Relaxed structures: SrO

Hydrostatic pressure was applied to SrO. The atoms and the lattice relaxed at each pressure.

SrO (Fm-3m), at 3 GPa, relaxed in PBEsol (VASP):
{"group": "Fm-3m", "cell": {"a": 5.083}, "sites": [["O", "4a", 0, 0, 0], ["Sr", "4b", 0, 0, 0.5]]}

SrO (Fm-3m), at 3 GPa, relaxed in LDA (ABINIT):
{"group": "Fm-3m", "cell": {"a": 5.016}, "sites": [["O", "4a", 0, 0, 0], ["Sr", "4b", 0, 0, 0.5]]}

SrO (Fm-3m), at 6 GPa, relaxed in PBEsol (VASP):
{"group": "Fm-3m", "cell": {"a": 5.039}, "sites": [["O", "4a", 0, 0, 0], ["Sr", "4b", 0, 0, 0.5]]}

SrO (Fm-3m), at 6 GPa, relaxed in LDA (ABINIT):
{"group": "Fm-3m", "cell": {"a": 4.976}, "sites": [["O", "4a", 0, 0, 0], ["Sr", "4b", 0, 0, 0.5]]}

SrO (Fm-3m), at 12 GPa, relaxed in PBEsol (VASP):
{"group": "Fm-3m", "cell": {"a": 4.963}, "sites": [["O", "4a", 0, 0, 0], ["Sr", "4b", 0, 0, 0.5]]}

SrO (Fm-3m), at 12 GPa, relaxed in LDA (ABINIT):
{"group": "Fm-3m", "cell": {"a": 4.907}, "sites": [["O", "4a", 0, 0, 0], ["Sr", "4b", 0, 0, 0.5]]}

SrO (Fm-3m), at 12 GPa, relaxed in r2SCAN+D3(BJ) (GPAW):
{"group": "Fm-3m", "cell": {"a": 4.982}, "sites": [["O", "4a", 0, 0, 0], ["Sr", "4b", 0, 0, 0.5]]}
